Relaxed structures: Yb4As3

One point defect at a time was put into Yb4As3: Yb vacancy; N interstitial. The perfect cell has 28 atoms. Its lattice was held, and the atoms relaxed.

Yb4As3 (I-43d), relaxed in r2SCAN (VASP):
{"group": "I-43d", "cell": {"a": 8.769}, "sites": [["As", "12b", 0, 0.25, 0.875], ["Yb", "16c", 0.0727, 0.4273, 0.5727]]}

Yb4As3 (I-43d), relaxed in PBEsol (VASP):
{"group": "I-43d", "cell": {"a": 8.689}, "sites": [["As", "12b", 0, 0.25, 0.875], ["Yb", "16c", 0.0733, 0.4267, 0.5733]]}

Yb4As3 (I-43d), relaxed in MS0 (VASP):
{"group": "I-43d", "cell": {"a": 8.763}, "sites": [["As", "12b", 0, 0.25, 0.875], ["Yb", "16c", 0.0722, 0.4278, 0.5722]]}

A neutral Yb vacancy in Yb4As3 (I-43d), 28-atom cell, relaxed in r2SCAN (VASP):
{"group": "R3", "cell": {"a": 12.401, "c": 15.188}, "sites": [["As", "9b", 0.0371, 0.2074, 0.8925], ["As", "9b", 0.0431, 0.8308, 0.1423], ["As", "9b", 0.0466, 0.8266, 0.6492], ["As", "9b", 0.0505, 0.2115, 0.3804], ["Yb", "3a", 0, 0, 0.0064], ["Yb", "3a", 0, 0, 0.2565], ["Yb", "3a", 0, 0, 0.7535], ["Yb", "9b", 0.1134, 0.3839, 0.7453], ["Yb", "9b", 0.116, 0.7349, 0.4925], ["Yb", "9b", 0.121, 0.7391, 0.9898], ["Yb", "9b", 0.1436, 0.4153, 0.2319]]}

A neutral Yb vacancy in Yb4As3 (I-43d), 28-atom cell, relaxed in PBEsol (VASP):
{"group": "R3", "cell": {"a": 12.289, "c": 15.051}, "sites": [["As", "9b", 0.0368, 0.2072, 0.8925], ["As", "9b", 0.0426, 0.8304, 0.1427], ["As", "9b", 0.047, 0.8259, 0.6496], ["As", "9b", 0.0512, 0.213, 0.3795], ["Yb", "3a", 0, 0, 0.0074], ["Yb", "3a", 0, 0, 0.2571], ["Yb", "3a", 0, 0, 0.7541], ["Yb", "9b", 0.1126, 0.3844, 0.7454], ["Yb", "9b", 0.1158, 0.7341, 0.4924], ["Yb", "9b", 0.1208, 0.739, 0.9898], ["Yb", "9b", 0.1439, 0.4165, 0.2313]]}

A neutral N interstitial in Yb4As3 (I-43d), 28-atom cell, relaxed in r2SCAN (VASP):
{"group": "P-4", "cell": {"a": 8.769, "c": 8.769}, "sites": [["As", "1b", 0, 0, 0.5], ["As", "1c", 0.5, 0.5, 0], ["As", "2g", 0, 0.5, 0.2453], ["As", "4h", 0.1103, 0.2538, 0.8669], ["As", "4h", 0.2506, 0.6255, 0.6199], ["N", "1d", 0.5, 0.5, 0.5], ["Yb", "4h", 0.0648, 0.1799, 0.1913], ["Yb", "4h", 0.0734, 0.3229, 0.5433], ["Yb", "4h", 0.1789, 0.569, 0.9476], ["Yb", "4h", 0.3257, 0.5717, 0.2989]]}

A neutral N interstitial in Yb4As3 (I-43d), 28-atom cell, relaxed in PBEsol (VASP):
{"group": "P-4", "cell": {"a": 8.689, "c": 8.689}, "sites": [["As", "1b", 0, 0, 0.5], ["As", "1c", 0.5, 0.5, 0], ["As", "2g", 0, 0.5, 0.2458], ["As", "4h", 0.1114, 0.2535, 0.8675], ["As", "4h", 0.2507, 0.6254, 0.6205], ["N", "1d", 0.5, 0.5, 0.5], ["Yb", "4h", 0.0662, 0.1793, 0.1929], ["Yb", "4h", 0.0733, 0.3236, 0.5437], ["Yb", "4h", 0.1785, 0.5703, 0.9487], ["Yb", "4h", 0.3266, 0.5724, 0.2991]]}

A neutral N interstitial in Yb4As3 (I-43d), 28-atom cell, relaxed in MS0 (VASP):
{"group": "P-4", "cell": {"a": 8.763, "c": 8.763}, "sites": [["As", "1b", 0, 0, 0.5], ["As", "1c", 0.5, 0.5, 0], ["As", "2g", 0, 0.5, 0.2435], ["As", "4h", 0.1067, 0.254, 0.8642], ["As", "4h", 0.255, 0.6226, 0.6173], ["N", "1d", 0.5, 0.5, 0.5], ["Yb", "4h", 0.0629, 0.1808, 0.1887], ["Yb", "4h", 0.0717, 0.3224, 0.5414], ["Yb", "4h", 0.1795, 0.5663, 0.9453], ["Yb", "4h", 0.3244, 0.5728, 0.2969]]}
